Relaxed structures: YAlN2

In YAlN2, one Al atom in 8 was replaced by Ge, Cd or Sn. All runs used one cell of 32 atoms, in which the atoms and the lattice relaxed.

YAlN2 (P-4m2), relaxed in r2SCAN:
{"group": "P-4m2", "cell": {"a": 3.411, "c": 4.813}, "sites": [["Al", "1c", 0.5, 0.5, 0.5], ["N", "2g", 0, 0.5, 0.2975], ["Y", "1a", 0, 0, 0]]}

Ge substituting for Al in YAlN2 (P-4m2), 1 in 8, relaxed in r2SCAN:
{"group": "I-42m", "cell": {"a": 9.615, "c": 9.742}, "sites": [["Al", "2b", 0, 0, 0.5], ["Al", "4c", 0, 0.5, 0], ["Al", "8i", 0.2497, 0.2497, 0.502], ["Ge", "2a", 0, 0, 0], ["N", "8i", 0.1223, 0.1223, 0.8987], ["N", "8i", 0.1258, 0.1258, 0.3998], ["N", "16j", 0.124, 0.3739, 0.1014], ["Y", "16j", 0.0004, 0.2506, 0.2526]]}

Ge substituting for Al in YAlN2 (P-4m2), 1 in 8, relaxed in PBEsol:
{"group": "I-42m", "cell": {"a": 9.601, "c": 9.678}, "sites": [["Al", "2b", 0, 0, 0.5], ["Al", "4c", 0, 0.5, 0], ["Al", "8i", 0.25, 0.25, 0.0021], ["Ge", "2a", 0, 0, 0], ["N", "8i", 0.1222, 0.1222, 0.898], ["N", "8i", 0.126, 0.126, 0.3991], ["N", "16j", 0.1239, 0.3738, 0.1022], ["Y", "16j", 0.0002, 0.2506, 0.2526]]}

Cd substituting for Al in YAlN2 (P-4m2), 1 in 8, relaxed in r2SCAN:
{"group": "I-42m", "cell": {"a": 9.783, "c": 9.586}, "sites": [["Al", "2a", 0, 0, 0], ["Al", "4c", 0, 0.5, 0], ["Al", "8i", 0.2439, 0.2439, 0.9978], ["Cd", "2b", 0, 0, 0.5], ["N", "8i", 0.1206, 0.1206, 0.9003], ["N", "8i", 0.1472, 0.1472, 0.3797], ["N", "16j", 0.1237, 0.3751, 0.0986], ["Y", "16j", 0.0018, 0.2524, 0.7526]]}

Cd substituting for Al in YAlN2 (P-4m2), 1 in 8, relaxed in PBEsol:
{"group": "I-42m", "cell": {"a": 9.768, "c": 9.511}, "sites": [["Al", "2a", 0, 0, 0], ["Al", "4c", 0, 0.5, 0], ["Al", "8i", 0.244, 0.244, 0.9984], ["Cd", "2b", 0, 0, 0.5], ["N", "8i", 0.1209, 0.1209, 0.8994], ["N", "8i", 0.1459, 0.1459, 0.3803], ["N", "16j", 0.1236, 0.375, 0.0994], ["Y", "16j", 0.0018, 0.2522, 0.7521]]}

Sn substituting for Al in YAlN2 (P-4m2), 1 in 8, relaxed in r2SCAN:
{"group": "I-42m", "cell": {"a": 9.712, "c": 9.75}, "sites": [["Al", "2b", 0, 0, 0.5], ["Al", "4c", 0, 0.5, 0], ["Al", "8i", 0.245, 0.245, 0.5009], ["N", "8i", 0.1228, 0.1228, 0.3999], ["N", "8i", 0.1373, 0.1373, 0.8884], ["N", "16j", 0.1244, 0.375, 0.1006], ["Sn", "2a", 0, 0, 0], ["Y", "16j", 0.002, 0.2527, 0.2544]]}

Sn substituting for Al in YAlN2 (P-4m2), 1 in 8, relaxed in PBEsol:
{"group": "I-42m", "cell": {"a": 9.693, "c": 9.697}, "sites": [["Al", "2b", 0, 0, 0.5], ["Al", "4c", 0, 0.5, 0], ["Al", "8i", 0.2454, 0.2454, 0.5012], ["N", "8i", 0.1231, 0.1231, 0.3992], ["N", "8i", 0.1364, 0.1364, 0.8877], ["N", "16j", 0.1242, 0.3747, 0.1014], ["Sn", "2a", 0, 0, 0], ["Y", "16j", 0.0018, 0.2527, 0.2546]]}
